Orthorhombic Sc2NbVAl4Sb4 from first principles

This crystal was built from ScVAl2Sb2 (F222; itself made from TiSi2 by substitution) by replacing 50% of the V by Nb in an ordered pattern.

Method
Structure relaxed by PBEsol in the program VASP. Also run on that structure: LAK (VASP). Relaxed separately: the machine-learned potential PET-OMat-S.

Computing times, on virtual CPUs of a shared server
Method | k-points | One run
PBEsol (VASP) | 7×5×5 | 3.2 min on 2 CPUs
LAK (VASP) | 7×5×5 | 8.7 min on 2 CPUs
PET-OMat-S | n/a | under 1 s on 1 CPU
One run is the wall time to compute the 12-atom cell from scratch, at fixed geometry with those k-points, plus any analysis of its bands, orbitals and charges, which differs between methods.

The density of states is a broadened average over interpolated bands, and can be 20% or more from the value at the Fermi level itself.

Structure
{"space_group": "C222 (No. 21)", "abc_angstrom": [9.114, 9.384, 5.322], "angles": [90, 90, 90], "sites": [["Al", "4f", 0.3227, 0, 0.5], ["Al", "4e", 0.1774, 0, 0], ["Sc", "4k", 0.25, 0.25, 0.2479], ["Nb", "2b", 0, 0.5, 0], ["V", "2d", 0, 0, 0.5], ["Sb", "8l", 0.0854, 0.2452, 0.7473]]}

Properties
Formation energy (eV/atom): PBEsol gives −0.274, PET-OMat-S gives −0.214
Volume per atom (Å³): PBEsol gives 18.96, PET-OMat-S gives 19.74
Bulk modulus (GPa): PET-OMat-S gives 83
Density of states within 0.4 eV of E_F (states/eV per atom): PBEsol gives 0.54, LAK gives 0.47

It has no band gap in PBEsol.

Stability
At 0 K, PET-OMat-S finds no imaginary vibration in a supercell of 24 atoms.